Relaxed structures: CdCoTe2

Films of CdCoTe2 with (11-20) faces were cut to different thicknesses. Each has the bulk's composition, and bare surfaces. Indices refer to the conventional cell of the ordered crystal (R3m). The in-plane lattice was held at the bulk's, and all atoms relaxed.

CdCoTe2 (R3m), spin-polarized, not the ground state, relaxed in LDA (CP2K):
{"group": "R3m", "cell": {"a": 4.234, "c": 21.246}, "sites": [["Cd", "3a", 0, 0, 0.9943], ["Co", "3a", 0, 0, 0.5038], ["Te", "3a", 0, 0, 0.3877], ["Te", "3a", 0, 0, 0.8641]]}

The (11-20) surface of CdCoTe2 (R3m), 6.4 Å film, spin-polarized, not the ground state, relaxed in PBEsol (Quantum ESPRESSO) (doubtful):
12
Lattice="7.5472 0.0002 0 -2.4009 6.9708 0 0 0 17.2575" pbc="T T F"
Te 3.745 2.579 6.255
Te -0.878 6.358 6.257
Cd 6.183 3.734 6.879
Co 3.447 0.421 7.527
Te 0.367 2.468 8.629
Co 2.903 2.684 8.629
Te 2.551 5.578 8.629
Cd 5.122 6.656 8.629
Co 3.447 0.421 9.731
Cd 6.183 3.734 10.378
Te 3.745 2.579 11.003
Te -0.878 6.358 11.001
